Relaxed structures from a DFT study of P on Mo's site in MoSe2 (P63/mmc)

They can include metastable forms and reference structures, such as a clean host or a free molecule. Learned potentials proposed many of the starting structures, and made any amorphous part.

A periodic cell (Mo17PSe36, charge +1), relaxed in r2SCAN+rVV10:
54
Lattice="9.916 0 0 4.958 8.5875 0 0 0 13.0926" pbc="T T T"
Se 1.754 0.85 1.509
Se 9.875 3.986 1.512
Se 8.321 6.728 1.542
Se 5.022 0.96 1.626
Se 3.351 3.837 1.569
Se 4.935 6.679 1.631
Se 11.588 6.72 1.609
Se 6.636 3.765 1.674
Se 8.464 1.032 2.056
P 10.577 2.307 3.041
Mo 3.334 1.939 3.235
Mo 11.609 4.795 3.235
Mo 8.244 4.886 3.248
Mo 6.66 7.547 3.236
Mo 4.976 4.762 3.287
Mo 13.183 7.546 3.347
Mo 9.909 7.637 3.292
Mo 6.523 1.873 3.425
Se 1.544 0.891 4.798
Se 9.851 3.81 4.812
Se 3.301 3.819 4.928
Se 4.989 6.667 4.948
Se 4.831 0.942 5.002
Se 6.649 3.854 4.962
Se 11.53 6.631 4.992
Se 8.281 6.708 4.972
Se 8.091 0.866 5.092
Se 6.611 1.902 8.147
Se 3.301 1.911 8.156
Se 9.916 1.911 8.154
Se 4.958 4.768 8.158
Se 8.268 4.769 8.157
Se 11.564 4.765 8.156
Se 6.608 7.636 8.16
Se 9.913 7.635 8.157
Se 13.224 7.633 8.152
Mo 1.655 0.964 9.815
Mo 4.965 0.963 9.807
Mo 8.267 0.956 9.803
Mo 3.311 3.82 9.813
Mo 6.617 3.817 9.808
Mo 9.922 3.82 9.817
Mo 4.963 6.684 9.814
Mo 8.268 6.682 9.812
Mo 11.575 6.685 9.807
Se 3.308 1.909 11.467
Se 6.615 1.904 11.465
Se 9.907 1.904 11.468
Se 4.961 4.767 11.467
Se 8.258 4.768 11.466
Se 11.572 4.774 11.465
Se 6.61 7.634 11.467
Se 9.92 7.635 11.463
Se 13.218 7.638 11.467

A periodic cell (Mo17PSe36, charge +1, atomic moments summing to 1.7 μB), relaxed in r2SCAN+rVV10:
54
Lattice="9.916 0 0 4.958 8.5875 0 0 0 13.0926" pbc="T T T"
Se 1.759 0.849 1.528
Se 9.878 3.966 1.532
Se 5.004 0.955 1.615
Se 3.34 3.837 1.588
Se 6.617 3.783 1.649
Se 8.322 6.716 1.565
Se 11.593 6.725 1.621
Se 4.929 6.697 1.651
Se 8.456 1.068 2.085
P 10.599 2.302 3.081
Mo 6.666 7.564 3.249
Mo 3.346 1.923 3.256
Mo 4.972 4.774 3.287
Mo 11.599 4.792 3.254
Mo 8.233 4.854 3.252
Mo 9.916 7.638 3.296
Mo 6.513 1.901 3.382
Mo 13.168 7.551 3.388
Se 1.588 0.897 4.825
Se 9.83 3.787 4.827
Se 3.306 3.819 4.936
Se 4.877 0.942 5.012
Se 6.625 3.848 4.957
Se 11.511 6.614 5.005
Se 4.993 6.67 4.958
Se 8.281 6.694 4.963
Se 8.119 0.866 5.069
Se 3.299 1.908 8.146
Se 6.615 1.903 8.141
Se 9.916 1.908 8.148
Se 4.957 4.77 8.147
Se 8.266 4.77 8.15
Se 11.565 4.765 8.146
Se 9.912 7.632 8.148
Se 13.22 7.639 8.14
Se 6.609 7.636 8.151
Mo 1.655 0.962 9.805
Mo 4.965 0.961 9.796
Mo 8.267 0.957 9.797
Mo 3.31 3.821 9.8
Mo 6.617 3.818 9.797
Mo 9.922 3.818 9.806
Mo 4.961 6.686 9.8
Mo 8.267 6.684 9.803
Mo 11.576 6.685 9.796
Se 3.308 1.909 11.457
Se 6.613 1.905 11.458
Se 9.909 1.904 11.461
Se 4.959 4.77 11.456
Se 8.259 4.767 11.458
Se 11.572 4.773 11.456
Se 6.607 7.633 11.459
Se 9.921 7.635 11.454
Se 13.218 7.637 11.458

A periodic cell (Mo17PSe36, charge -1), relaxed in r2SCAN+rVV10:
54
Lattice="9.916 0 0 4.958 8.5875 0 0 0 13.0926" pbc="T T T"
Se 1.697 0.865 1.616
Se 4.959 0.954 1.582
Se 3.313 3.823 1.608
Se 6.626 3.805 1.639
Se 9.859 3.91 1.617
Se 4.955 6.692 1.638
Se 8.308 6.711 1.58
Se 11.568 6.684 1.592
Se 8.266 0.955 1.717
P 10.556 2.284 3.248
Mo 3.342 1.894 3.267
Mo 6.548 1.871 3.281
Mo 4.963 4.768 3.272
Mo 11.569 4.804 3.269
Mo 8.251 4.858 3.269
Mo 6.675 7.578 3.267
Mo 9.921 7.641 3.273
Mo 13.169 7.595 3.285
Se 1.682 0.868 4.899
Se 8.225 0.926 4.903
Se 3.309 3.82 4.931
Se 6.628 3.81 4.908
Se 9.851 3.885 4.904
Se 4.963 6.689 4.912
Se 4.948 0.952 4.967
Se 8.305 6.709 4.959
Se 11.56 6.673 4.96
Se 3.305 1.909 8.159
Se 6.615 1.904 8.152
Se 9.913 1.906 8.159
Se 4.96 4.771 8.162
Se 8.265 4.769 8.16
Se 11.568 4.769 8.16
Se 6.61 7.634 8.161
Se 9.917 7.635 8.162
Se 13.22 7.638 8.151
Mo 1.657 0.959 9.819
Mo 4.966 0.963 9.819
Mo 8.264 0.956 9.818
Mo 3.31 3.821 9.819
Mo 6.618 3.814 9.819
Mo 9.921 3.821 9.819
Mo 4.959 6.689 9.819
Mo 8.267 6.683 9.82
Mo 11.579 6.684 9.818
Se 3.304 1.909 11.477
Se 6.615 1.903 11.485
Se 9.912 1.906 11.478
Se 4.96 4.771 11.475
Se 8.263 4.769 11.477
Se 11.57 4.77 11.478
Se 6.61 7.636 11.479
Se 9.919 7.634 11.476
Se 13.219 7.639 11.485

A periodic cell (Mo17PSe36, charge -1, atomic moments summing to 1.7 μB), relaxed in r2SCAN+rVV10:
54
Lattice="9.916 0 0 4.958 8.5875 0 0 0 13.0926" pbc="T T T"
Se 1.714 0.876 1.577
Se 4.964 0.951 1.594
Se 3.326 3.83 1.6
Se 6.634 3.797 1.643
Se 9.874 3.917 1.58
Se 4.954 6.703 1.64
Se 8.305 6.711 1.563
Se 11.565 6.685 1.599
Se 8.24 0.933 1.677
P 10.536 2.27 3.226
Mo 3.338 1.914 3.263
Mo 6.547 1.871 3.294
Mo 4.968 4.772 3.275
Mo 11.585 4.79 3.264
Mo 8.248 4.872 3.267
Mo 6.685 7.569 3.268
Mo 9.915 7.637 3.275
Mo 13.161 7.592 3.287
Se 1.685 0.886 4.925
Se 3.317 3.824 4.933
Se 6.637 3.811 4.915
Se 9.87 3.882 4.926
Se 4.963 6.7 4.914
Se 4.937 0.949 4.962
Se 8.184 0.905 4.96
Se 8.301 6.705 4.977
Se 11.554 6.667 4.956
Se 3.305 1.909 8.161
Se 6.614 1.905 8.153
Se 9.914 1.908 8.159
Se 4.96 4.772 8.161
Se 8.265 4.769 8.161
Se 11.569 4.769 8.16
Se 6.609 7.634 8.162
Se 9.917 7.636 8.163
Se 13.221 7.638 8.152
Mo 1.658 0.959 9.819
Mo 4.966 0.963 9.82
Mo 8.266 0.957 9.817
Mo 3.311 3.821 9.819
Mo 6.617 3.816 9.818
Mo 9.921 3.821 9.82
Mo 4.959 6.686 9.821
Mo 8.267 6.683 9.819
Mo 11.579 6.685 9.817
Se 3.305 1.909 11.478
Se 6.616 1.904 11.484
Se 9.913 1.906 11.479
Se 4.96 4.771 11.478
Se 8.262 4.769 11.477
Se 11.57 4.771 11.477
Se 6.61 7.636 11.478
Se 9.919 7.633 11.475
Se 13.22 7.639 11.483

A periodic cell (Mo17PSe36, charge -3), relaxed in r2SCAN+rVV10:
54
Lattice="9.916 0 0 4.958 8.5875 0 0 0 13.0926" pbc="T T T"
Se 1.697 0.916 1.6
Se 4.973 0.947 1.585
Se 8.221 0.926 1.596
Se 9.908 3.886 1.597
Se 8.277 6.692 1.623
Se 11.569 6.701 1.595
Se 3.287 3.807 1.653
Se 6.612 3.819 1.651
Se 4.961 6.676 1.659
P 9.92 1.921 2.893
Mo 3.379 1.873 3.299
Mo 6.536 1.9 3.301
Mo 4.946 4.76 3.296
Mo 8.256 4.823 3.295
Mo 11.57 4.846 3.298
Mo 6.652 7.596 3.299
Mo 9.93 7.645 3.294
Mo 13.18 7.573 3.308
Se 1.687 0.93 4.926
Se 3.28 3.803 4.938
Se 6.621 3.82 4.936
Se 9.912 3.843 4.917
Se 4.965 6.679 4.942
Se 4.972 0.942 4.995
Se 8.204 0.915 4.978
Se 8.286 6.691 4.958
Se 11.56 6.692 4.99
Se 3.304 1.905 8.124
Se 6.614 1.907 8.123
Se 9.915 1.911 8.126
Se 4.959 4.775 8.118
Se 8.263 4.766 8.124
Se 11.566 4.766 8.123
Se 6.607 7.627 8.126
Se 9.916 7.635 8.129
Se 13.224 7.641 8.121
Mo 1.657 0.955 9.786
Mo 4.962 0.962 9.792
Mo 8.266 0.958 9.789
Mo 3.313 3.819 9.79
Mo 6.608 3.817 9.79
Mo 9.916 3.823 9.792
Mo 4.957 6.678 9.795
Mo 8.266 6.675 9.79
Mo 11.577 6.679 9.785
Se 11.572 4.77 11.45
Se 6.611 7.632 11.449
Se 9.92 7.63 11.449
Se 3.303 1.906 11.451
Se 6.613 1.906 11.456
Se 9.918 1.908 11.452
Se 4.959 4.769 11.46
Se 8.257 4.767 11.454
Se 13.219 7.635 11.451

A periodic cell (Mo17PSe36, charge -2, atomic moments summing to 0.8 μB), relaxed in r2SCAN+rVV10:
54
Lattice="9.916 0 0 4.958 8.5875 0 0 0 13.0926" pbc="T T T"
Se 1.716 0.876 1.585
Se 4.972 0.956 1.583
Se 3.311 3.821 1.612
Se 6.63 3.807 1.64
Se 9.879 3.923 1.586
Se 4.96 6.694 1.641
Se 8.305 6.712 1.588
Se 11.576 6.696 1.594
Se 8.271 0.957 1.695
P 10.537 2.273 3.246
Mo 3.349 1.887 3.267
Mo 6.557 1.881 3.283
Mo 4.962 4.768 3.273
Mo 11.566 4.812 3.268
Mo 8.258 4.855 3.268
Mo 6.673 7.585 3.27
Mo 9.93 7.647 3.274
Mo 13.18 7.598 3.288
Se 1.7 0.883 4.93
Se 8.223 0.923 4.937
Se 3.305 3.818 4.927
Se 6.632 3.815 4.908
Se 9.872 3.897 4.934
Se 4.967 6.689 4.913
Se 4.96 0.953 4.967
Se 8.304 6.707 4.954
Se 11.566 6.682 4.959
Se 6.622 1.907 8.148
Se 13.227 7.645 8.145
Se 3.312 1.913 8.157
Se 9.921 1.912 8.156
Se 4.966 4.776 8.158
Se 8.27 4.773 8.157
Se 11.574 4.773 8.157
Se 6.614 7.637 8.158
Se 9.922 7.64 8.158
Mo 1.664 0.962 9.817
Mo 4.973 0.966 9.819
Mo 8.272 0.96 9.816
Mo 3.317 3.825 9.817
Mo 6.622 3.817 9.818
Mo 9.926 3.826 9.82
Mo 4.963 6.691 9.819
Mo 8.272 6.687 9.818
Mo 11.585 6.69 9.815
Se 3.31 1.912 11.479
Se 6.624 1.906 11.488
Se 9.92 1.91 11.479
Se 4.966 4.775 11.479
Se 8.267 4.774 11.477
Se 11.577 4.776 11.477
Se 6.615 7.639 11.479
Se 9.925 7.636 11.476
Se 13.225 7.644 11.485

A periodic cell (Mo17PSe36, atomic moments summing to 0.9 μB), relaxed in r2SCAN+rVV10:
54
Lattice="9.916 0 0 4.958 8.5875 0 0 0 13.0926" pbc="T T T"
Se 1.755 0.851 1.503
Se 9.879 3.973 1.507
Se 8.319 6.719 1.538
Se 5.013 0.957 1.604
Se 3.338 3.834 1.566
Se 6.624 3.775 1.645
Se 4.928 6.694 1.632
Se 11.596 6.729 1.605
Se 8.464 1.06 2.047
P 10.576 2.299 3.046
Mo 3.342 1.918 3.227
Mo 11.597 4.798 3.227
Mo 8.238 4.868 3.23
Mo 6.665 7.557 3.224
Mo 4.967 4.769 3.269
Mo 9.911 7.636 3.278
Mo 6.532 1.887 3.374
Mo 13.179 7.565 3.358
Se 1.573 0.895 4.792
Se 9.838 3.795 4.8
Se 3.3 3.815 4.91
Se 6.634 3.849 4.935
Se 4.993 6.671 4.934
Se 8.283 6.699 4.949
Se 4.876 0.942 4.987
Se 11.525 6.627 4.979
Se 8.083 0.849 5.109
Se 3.301 1.909 8.164
Se 6.609 1.91 8.157
Se 9.918 1.909 8.162
Se 4.958 4.771 8.167
Se 8.266 4.77 8.168
Se 11.566 4.766 8.165
Se 6.61 7.634 8.169
Se 9.913 7.633 8.165
Se 13.223 7.631 8.158
Mo 1.656 0.96 9.826
Mo 4.964 0.962 9.819
Mo 8.267 0.957 9.812
Mo 3.311 3.821 9.822
Mo 6.615 3.818 9.824
Mo 9.921 3.819 9.826
Mo 4.961 6.683 9.826
Mo 8.269 6.684 9.827
Mo 11.576 6.684 9.818
Se 3.307 1.909 11.479
Se 6.616 1.903 11.479
Se 9.908 1.904 11.479
Se 4.959 4.769 11.481
Se 8.261 4.767 11.48
Se 11.571 4.773 11.478
Se 6.609 7.634 11.481
Se 9.922 7.636 11.477
Se 13.218 7.639 11.478

A periodic cell (Mo17PSe36, charge -1), relaxed in r2SCAN+rVV10:
54
Lattice="9.916 0 0 4.958 8.5875 0 0 0 13.0926" pbc="T T T"
Se 1.744 0.844 1.506
Se 9.876 3.938 1.512
Se 5.012 0.944 1.595
Se 3.317 3.814 1.572
Se 6.612 3.768 1.63
Se 4.925 6.683 1.631
Se 8.31 6.695 1.555
Se 11.6 6.716 1.603
Se 8.467 1.058 2.048
P 10.566 2.277 3.06
Mo 3.342 1.885 3.226
Mo 8.238 4.829 3.224
Mo 11.572 4.793 3.229
Mo 6.66 7.56 3.22
Mo 4.958 4.753 3.258
Mo 9.919 7.624 3.272
Mo 6.545 1.884 3.353
Mo 13.182 7.57 3.359
Se 1.575 0.882 4.788
Se 9.825 3.759 4.793
Se 3.29 3.797 4.904
Se 6.617 3.83 4.919
Se 4.987 6.655 4.92
Se 8.279 6.678 4.924
Se 4.903 0.933 4.974
Se 11.529 6.623 4.97
Se 8.079 0.834 5.141
Se 3.296 1.91 8.144
Se 6.605 1.914 8.142
Se 9.912 1.91 8.144
Se 4.954 4.773 8.148
Se 8.26 4.772 8.148
Se 11.56 4.768 8.145
Se 9.909 7.635 8.148
Se 13.219 7.633 8.141
Se 6.605 7.635 8.15
Mo 1.65 0.96 9.808
Mo 4.958 0.962 9.802
Mo 8.259 0.958 9.796
Mo 3.303 3.821 9.802
Mo 6.608 3.819 9.809
Mo 9.914 3.82 9.808
Mo 4.953 6.684 9.81
Mo 8.262 6.684 9.81
Mo 11.57 6.685 9.801
Se 3.302 1.911 11.461
Se 6.61 1.905 11.467
Se 9.905 1.907 11.464
Se 4.953 4.771 11.466
Se 8.257 4.77 11.464
Se 11.566 4.774 11.46
Se 6.604 7.635 11.466
Se 9.917 7.638 11.461
Se 13.213 7.642 11.466

A periodic cell (Mo17PSe36, charge -1, atomic moments summing to 1.7 μB), relaxed in r2SCAN+rVV10:
54
Lattice="9.916 0 0 4.958 8.5875 0 0 0 13.0926" pbc="T T T"
Se 1.731 0.86 1.529
Se 9.881 3.921 1.532
Se 4.979 0.939 1.596
Se 3.329 3.819 1.584
Se 6.626 3.775 1.642
Se 4.939 6.69 1.643
Se 8.301 6.695 1.553
Se 11.575 6.689 1.602
Se 8.291 0.953 1.761
P 10.525 2.249 3.119
Mo 3.335 1.898 3.243
Mo 11.581 4.776 3.243
Mo 6.547 1.86 3.315
Mo 4.965 4.758 3.272
Mo 8.245 4.853 3.252
Mo 6.679 7.556 3.253
Mo 9.912 7.622 3.272
Mo 13.161 7.58 3.317
Se 1.652 0.885 4.887
Se 3.302 3.802 4.917
Se 6.631 3.804 4.917
Se 9.863 3.834 4.887
Se 4.967 6.678 4.918
Se 4.915 0.933 4.958
Se 8.146 0.868 5.022
Se 11.536 6.631 4.954
Se 8.289 6.684 4.963
Se 3.299 1.911 8.148
Se 6.607 1.91 8.142
Se 9.911 1.911 8.145
Se 4.955 4.774 8.148
Se 8.26 4.771 8.149
Se 11.563 4.77 8.148
Se 6.604 7.637 8.149
Se 13.217 7.637 8.141
Se 9.912 7.637 8.15
Mo 1.651 0.96 9.807
Mo 4.959 0.963 9.806
Mo 8.26 0.958 9.802
Mo 3.305 3.822 9.806
Mo 6.61 3.819 9.807
Mo 9.915 3.821 9.808
Mo 4.954 6.686 9.808
Mo 8.261 6.684 9.807
Mo 11.572 6.685 9.804
Se 3.301 1.911 11.464
Se 6.611 1.906 11.469
Se 9.908 1.908 11.466
Se 4.955 4.773 11.467
Se 8.257 4.771 11.463
Se 11.566 4.773 11.463
Se 6.605 7.635 11.464
Se 9.915 7.635 11.461
Se 13.215 7.641 11.469

A periodic cell (Mo17PSe36, charge -2, atomic moments summing to 0.8 μB), relaxed in r2SCAN+rVV10:
54
Lattice="9.916 0 0 4.958 8.5875 0 0 0 13.0926" pbc="T T T"
Se 8.243 0.913 1.53
Se 10.018 3.979 1.536
Se 11.612 6.748 1.543
Se 5.002 0.98 1.57
Se 3.347 3.81 1.635
Se 6.661 3.862 1.587
Se 5.046 6.712 1.63
Se 8.311 6.744 1.618
Se 1.636 1.019 1.813
P 9.353 2.306 3.142
Mo 6.619 1.926 3.238
Mo 8.341 4.822 3.24
Mo 11.638 4.9 3.245
Mo 13.229 7.594 3.246
Mo 3.423 1.882 3.305
Mo 5.005 4.785 3.263
Mo 6.7 7.632 3.314
Mo 9.993 7.675 3.263
Se 8.323 0.932 4.875
Se 3.344 3.838 4.905
Se 6.683 3.85 4.901
Se 10.035 3.878 4.877
Se 5.01 6.695 4.917
Se 8.362 6.685 4.924
Se 1.803 0.917 5.003
Se 5.062 0.971 4.965
Se 11.62 6.736 4.958
Se 3.308 1.903 8.108
Se 6.618 1.904 8.116
Se 9.921 1.906 8.116
Se 4.961 4.769 8.114
Se 8.265 4.766 8.118
Se 11.57 4.768 8.115
Se 6.612 7.629 8.106
Se 9.919 7.634 8.118
Se 13.227 7.635 8.116
Mo 1.665 0.95 9.771
Mo 4.966 0.96 9.778
Mo 8.274 0.957 9.78
Mo 3.313 3.816 9.778
Mo 6.617 3.816 9.777
Mo 9.925 3.819 9.78
Mo 4.968 6.68 9.781
Mo 8.267 6.683 9.776
Mo 11.579 6.68 9.777
Se 3.303 1.902 11.441
Se 6.618 1.905 11.441
Se 9.926 1.902 11.439
Se 4.962 4.765 11.442
Se 8.262 4.769 11.437
Se 11.575 4.769 11.438
Se 6.615 7.634 11.442
Se 9.92 7.631 11.437
Se 13.226 7.632 11.44

A periodic cell (Mo17PSe36, charge -3), relaxed in r2SCAN+rVV10:
54
Lattice="9.916 0 0 4.958 8.5875 0 0 0 13.0926" pbc="T T T"
Se 1.698 0.823 1.588
Se 4.965 0.889 1.587
Se 8.218 0.86 1.598
Se 3.305 3.749 1.617
Se 6.627 3.74 1.638
Se 9.884 3.831 1.592
Se 4.96 6.623 1.642
Se 8.295 6.638 1.593
Se 11.573 6.624 1.597
Mo 3.346 1.814 3.275
Mo 6.568 1.818 3.268
P 10.515 2.196 3.283
Mo 4.958 4.698 3.274
Mo 11.56 4.744 3.277
Mo 8.257 4.781 3.274
Mo 6.668 7.519 3.278
Mo 13.185 7.536 3.277
Mo 9.931 7.58 3.273
Se 8.224 0.855 4.942
Se 6.629 3.74 4.907
Se 3.305 3.75 4.934
Se 4.955 6.622 4.91
Se 1.717 0.814 4.97
Se 4.975 0.887 4.957
Se 9.885 3.847 4.978
Se 8.299 6.634 4.956
Se 11.572 6.622 4.952
Se 13.221 7.643 8.148
Se 3.306 1.908 8.165
Se 6.614 1.901 8.155
Se 9.914 1.909 8.156
Se 4.961 4.773 8.153
Se 8.26 4.769 8.165
Se 11.566 4.771 8.166
Se 6.601 7.63 8.164
Se 9.915 7.636 8.162
Mo 1.651 0.955 9.82
Mo 4.967 0.956 9.827
Mo 8.267 0.956 9.823
Mo 3.316 3.823 9.823
Mo 6.607 3.807 9.821
Mo 9.915 3.816 9.826
Mo 4.949 6.68 9.826
Mo 8.263 6.686 9.824
Mo 11.575 6.69 9.819
Se 3.302 1.907 11.484
Se 6.618 1.901 11.497
Se 9.915 1.907 11.489
Se 4.962 4.769 11.493
Se 8.255 4.769 11.48
Se 11.568 4.773 11.48
Se 6.602 7.635 11.484
Se 9.917 7.632 11.485
Se 13.22 7.64 11.492

A periodic cell (Mo17PSe36, charge -2, atomic moments summing to 0.8 μB), relaxed in r2SCAN+rVV10:
54
Lattice="9.916 0 0 4.958 8.5875 0 0 0 13.0926" pbc="T T T"
Se 1.733 0.849 1.545
Se 9.871 3.938 1.54
Se 4.986 0.938 1.583
Se 3.308 3.804 1.598
Se 6.618 3.777 1.642
Se 4.94 6.674 1.641
Se 8.296 6.699 1.576
Se 11.58 6.696 1.596
Se 8.34 0.982 1.825
Mo 3.344 1.865 3.249
P 10.532 2.259 3.156
Mo 11.554 4.795 3.249
Mo 6.545 1.865 3.312
Mo 4.952 4.746 3.269
Mo 8.247 4.838 3.251
Mo 6.659 7.564 3.254
Mo 9.921 7.631 3.272
Mo 13.175 7.572 3.318
Se 1.657 0.876 4.883
Se 3.286 3.794 4.912
Se 6.625 3.808 4.91
Se 9.854 3.854 4.894
Se 4.968 6.66 4.918
Se 8.288 6.687 4.941
Se 4.934 0.929 4.973
Se 8.151 0.867 5.038
Se 11.543 6.647 4.962
Se 3.3 1.909 8.139
Se 6.611 1.907 8.13
Se 9.91 1.911 8.139
Se 4.955 4.775 8.142
Se 8.259 4.771 8.141
Se 11.562 4.769 8.14
Se 6.602 7.635 8.142
Se 9.911 7.636 8.14
Se 13.217 7.641 8.125
Mo 1.653 0.96 9.8
Mo 4.962 0.963 9.801
Mo 8.26 0.956 9.796
Mo 3.306 3.82 9.8
Mo 6.611 3.817 9.803
Mo 9.914 3.824 9.804
Mo 4.95 6.69 9.805
Mo 8.261 6.684 9.802
Mo 11.574 6.687 9.796
Se 3.301 1.909 11.461
Se 6.612 1.903 11.468
Se 9.908 1.908 11.462
Se 4.954 4.772 11.463
Se 8.256 4.772 11.461
Se 11.566 4.773 11.46
Se 6.604 7.637 11.462
Se 9.915 7.634 11.458
Se 13.212 7.642 11.467

A periodic cell (Mo37PSe76, charge +1, atomic moments summing to 1.7 μB), relaxed in r2SCAN+rVV10:
114
Lattice="-11.5687 -8.5875 0 -13.2214 5.725 0 -6.6107 0 -13.0926" pbc="T T T"
Se -16.409 -7.728 -11.574
Se -18.204 -4.613 -11.573
Se -24.768 -4.772 -11.455
Se -14.818 -4.74 -11.528
Se -26.398 -1.905 -11.491
Se -23.124 -1.903 -11.463
Se -16.497 -1.875 -11.49
Se -13.195 -1.888 -11.454
Se -19.839 -1.832 -11.497
Se -14.848 0.95 -11.463
Se -24.767 0.964 -11.467
Se -21.486 0.978 -11.457
Se -18.172 0.97 -11.467
Se -16.466 3.775 -11.499
Se -21.485 -4.807 -11.418
Se -9.912 -1.879 -11.43
Se -11.543 0.947 -11.433
Se -19.865 3.835 -11.419
Se -8.077 1.064 -11.033
P -17.495 -6.281 -10.04
Mo -14.822 -6.645 -9.859
Mo -16.469 -3.788 -9.858
Mo -26.433 -3.812 -9.812
Mo -23.132 -3.803 -9.791
Mo -13.205 -3.812 -9.813
Mo -19.856 -3.712 -9.832
Mo -14.867 -0.951 -9.801
Mo -24.781 -0.95 -9.807
Mo -21.48 -0.929 -9.801
Mo -18.164 -0.946 -9.815
Mo -11.568 -0.95 -9.762
Mo -23.142 1.91 -9.786
Mo -19.824 1.906 -9.792
Mo -16.504 1.904 -9.807
Mo -13.22 1.905 -9.785
Mo -18.101 4.701 -9.835
Mo -8.327 -1.013 -9.687
Mo -10 1.886 -9.689
Se -16.595 -7.669 -8.283
Se -18.245 -4.81 -8.282
Se -14.865 -4.769 -8.16
Se -26.455 -1.893 -8.157
Se -16.522 -1.931 -8.155
Se -11.575 -4.779 -8.139
Se -21.476 -4.734 -8.125
Se -9.973 -1.963 -8.066
Se -23.133 -1.89 -8.138
Se -19.82 -1.862 -8.136
Se -13.234 -1.921 -8.131
Se -14.877 0.946 -8.134
Se -11.645 0.936 -8.062
Se -21.48 0.961 -8.13
Se -18.159 0.951 -8.145
Se -19.795 3.807 -8.127
Se -16.485 3.802 -8.137
Se -13.219 3.833 -8.139
Se -8.41 0.869 -7.997
Se -18.177 -6.68 -4.923
Se -14.878 -6.68 -4.927
Se -11.568 -6.678 -4.927
Se -23.138 -3.817 -4.924
Se -19.828 -3.818 -4.928
Se -16.528 -3.821 -4.926
Se -13.223 -3.817 -4.923
Se -9.916 -3.818 -4.926
Se -21.483 -0.955 -4.929
Se -18.176 -0.955 -4.928
Se -14.874 -0.954 -4.924
Se -11.571 -0.954 -4.922
Se -8.263 -0.953 -4.927
Se -4.954 -0.95 -4.926
Se -19.829 1.909 -4.929
Se -16.525 1.911 -4.925
Se -13.224 1.911 -4.921
Se -9.916 1.907 -4.924
Se -14.874 4.772 -4.925
Mo -13.221 -7.632 -3.27
Mo -21.483 -4.769 -3.268
Mo -18.178 -4.772 -3.264
Mo -14.874 -4.774 -3.265
Mo -11.568 -4.771 -3.266
Mo -8.259 -4.77 -3.272
Mo -23.136 -1.907 -3.268
Mo -19.829 -1.908 -3.271
Mo -16.526 -1.91 -3.268
Mo -13.222 -1.908 -3.264
Mo -9.914 -1.907 -3.269
Mo -6.607 -1.907 -3.27
Mo -18.176 0.955 -3.269
Mo -14.875 0.955 -3.264
Mo -11.569 0.956 -3.266
Mo -8.262 0.954 -3.267
Mo -4.956 0.955 -3.262
Mo -16.524 3.82 -3.265
Mo -13.223 3.82 -3.263
Se -14.869 -6.681 -1.603
Se -11.57 -6.68 -1.609
Se -23.136 -3.815 -1.608
Se -19.831 -3.815 -1.609
Se -16.526 -3.818 -1.606
Se -13.222 -3.818 -1.607
Se -9.911 -3.816 -1.613
Se -6.608 -3.815 -1.613
Se -21.481 -0.951 -1.614
Se -18.178 -0.954 -1.611
Se -14.876 -0.954 -1.607
Se -11.567 -0.954 -1.608
Se -8.261 -0.955 -1.61
Se -4.957 -0.955 -1.606
Se -16.527 1.91 -1.607
Se -13.222 1.91 -1.605
Se -9.915 1.909 -1.609
Se -6.611 1.907 -1.604
Se -14.874 4.778 -1.603
